Relaxed structures: CdMnSe2

A uniaxial stress strained CdMnSe2 along [001]. Positive strain is tensile. Indices refer to the conventional cell of the ordered crystal (Cm). On the cubic axes of the simpler crystal in which Mn and Cd aren't told apart, [001] is of the type <211>. The atoms and the rest of the lattice relaxed, so that the only stress is the imposed one.

CdMnSe2 (Cm), +0.75% uniaxial strain along [001], spin-polarized, relaxed in PBEsol (VASP):
{"group": "Cm", "cell": {"a": 7.185, "b": 4.195, "c": 7.294, "beta": 109.73}, "sites": [["Cd", "2a", 0.0042, 0, 0.0063], ["Mn", "2a", 0.4975, 0, 0.4952], ["Se", "2a", 0.1182, 0.5, 0.8577], ["Se", "2a", 0.1302, 0, 0.3908]]}

CdMnSe2 (Cm), +1.5% uniaxial strain along [001], spin-polarized, relaxed in PBEsol (VASP):
{"group": "Cm", "cell": {"a": 7.19, "b": 4.18, "c": 7.348, "beta": 110.15}, "sites": [["Cd", "2a", 0.005, 0, 0.0068], ["Mn", "2a", 0.4976, 0, 0.496], ["Se", "2a", 0.1181, 0.5, 0.8573], ["Se", "2a", 0.1294, 0, 0.3899]]}

CdMnSe2 (Cm), +2.25% uniaxial strain along [001], spin-polarized, relaxed in PBEsol (VASP):
{"group": "Cm", "cell": {"a": 7.193, "b": 4.166, "c": 7.403, "beta": 110.54}, "sites": [["Cd", "2a", 0.0057, 0, 0.0073], ["Mn", "2a", 0.4978, 0, 0.4969], ["Se", "2a", 0.1178, 0.5, 0.8568], ["Se", "2a", 0.1287, 0, 0.3889]]}

CdMnSe2 (Cm), +2.25% uniaxial strain along [001], other dimensions held, spin-polarized, relaxed in PBEsol (VASP):
{"group": "Cm", "cell": {"a": 7.198, "b": 4.21, "c": 7.402, "beta": 109.69}, "sites": [["Cd", "2a", 0.0044, 0, 0.0067], ["Mn", "2a", 0.4987, 0, 0.4973], ["Se", "2a", 0.1175, 0.5, 0.8574], ["Se", "2a", 0.1294, 0, 0.3886]]}
